Relaxed structures: BiSe

Biaxial strain was applied to BiSe in the (0001) plane. Positive strain is tensile. The atoms and the rest of the lattice relaxed, so that the only stress is the imposed one.

BiSe (P-3m1), -1.5% biaxial strain in the (0001) plane, relaxed in PBE+D3(BJ) (VASP):
{"group": "P-3m1", "cell": {"a": 4.158, "c": 23.07}, "sites": [["Bi", "2c", 0, 0, 0.1209], ["Bi", "2d", "1/3", "2/3", 0.2856], ["Bi", "2d", "1/3", "2/3", 0.5396], ["Se", "2c", 0, 0, 0.3549], ["Se", "2d", "1/3", "2/3", 0.0536], ["Se", "2d", "1/3", "2/3", 0.7955]]}

BiSe (P-3m1), -3% biaxial strain in the (0001) plane, relaxed in PBE+D3(BJ) (VASP):
{"group": "P-3m1", "cell": {"a": 4.095, "c": 23.492}, "sites": [["Bi", "2c", 0, 0, 0.1211], ["Bi", "2d", "1/3", "2/3", 0.2853], ["Bi", "2d", "1/3", "2/3", 0.5396], ["Se", "2c", 0, 0, 0.3546], ["Se", "2d", "1/3", "2/3", 0.0536], ["Se", "2d", "1/3", "2/3", 0.7957]]}

BiSe (P-3m1), -4.5% biaxial strain in the (0001) plane, relaxed in PBE+D3(BJ) (VASP):
{"group": "P-3m1", "cell": {"a": 4.031, "c": 23.958}, "sites": [["Bi", "2c", 0, 0, 0.1212], ["Bi", "2d", "1/3", "2/3", 0.2846], ["Bi", "2d", "1/3", "2/3", 0.5397], ["Se", "2c", 0, 0, 0.354], ["Se", "2d", "1/3", "2/3", 0.0536], ["Se", "2d", "1/3", "2/3", 0.796]]}

BiSe (P-3m1), -4.5% biaxial strain in the (0001) plane, other dimensions held, relaxed in PBE+D3(BJ) (VASP):
{"group": "P-3m1", "cell": {"a": 4.031, "c": 22.639}, "sites": [["Bi", "2c", 0, 0, 0.1189], ["Bi", "2d", "1/3", "2/3", 0.2861], ["Bi", "2d", "1/3", "2/3", 0.5412], ["Se", "2c", 0, 0, 0.3584], ["Se", "2d", "1/3", "2/3", 0.0485], ["Se", "2d", "1/3", "2/3", 0.7965]]}
